Relaxed structures: ZrV2N3

In ZrV2N3, every V atom was replaced by Ta or W. Each began in the structure of ZrV2N3, and the atoms and the lattice relaxed within its symmetry.

ZrV2N3 (I4/mmm), unstable to distortion according to a learned potential, relaxed in r2SCAN:
{"group": "I4/mmm", "cell": {"a": 3.046, "c": 12.983}, "sites": [["N", "2a", 0, 0, 0], ["N", "4e", 0, 0, 0.3307], ["V", "4e", 0, 0, 0.1802], ["Zr", "2b", 0, 0, 0.5]]}

ZrTa2N3 (I4/mmm), unstable to distortion according to a learned potential, relaxed in r2SCAN:
{"group": "I4/mmm", "cell": {"a": 3.149, "c": 13.419}, "sites": [["N", "2a", 0, 0, 0], ["N", "4e", 0, 0, 0.3344], ["Ta", "4e", 0, 0, 0.1727], ["Zr", "2b", 0, 0, 0.5]]}

ZrW2N3 (I4/mmm), unstable to distortion according to a learned potential, relaxed in r2SCAN:
{"group": "I4/mmm", "cell": {"a": 3.118, "c": 13.224}, "sites": [["N", "2a", 0, 0, 0], ["N", "4e", 0, 0, 0.3223], ["W", "4e", 0, 0, 0.1591], ["Zr", "2b", 0, 0, 0.5]]}

ZrW2N3 (I4/mmm), unstable to distortion according to a learned potential, relaxed in PBE:
{"group": "I4/mmm", "cell": {"a": 3.132, "c": 13.244}, "sites": [["N", "2a", 0, 0, 0], ["N", "4e", 0, 0, 0.3234], ["W", "4e", 0, 0, 0.1603], ["Zr", "2b", 0, 0, 0.5]]}

ZrW2N3 (I4/mmm), held on the lattice of ZrV2N3, relaxed in r2SCAN:
{"group": "I4/mmm", "cell": {"a": 3.046, "c": 12.985}, "sites": [["N", "2a", 0, 0, 0], ["N", "4e", 0, 0, 0.323], ["W", "4e", 0, 0, 0.1594], ["Zr", "2b", 0, 0, 0.5]]}

ZrW2N3 (I4/mmm), held on the lattice of ZrV2N3, relaxed in PBE:
{"group": "I4/mmm", "cell": {"a": 3.058, "c": 13.004}, "sites": [["N", "2a", 0, 0, 0], ["N", "4e", 0, 0, 0.324], ["W", "4e", 0, 0, 0.1606], ["Zr", "2b", 0, 0, 0.5]]}
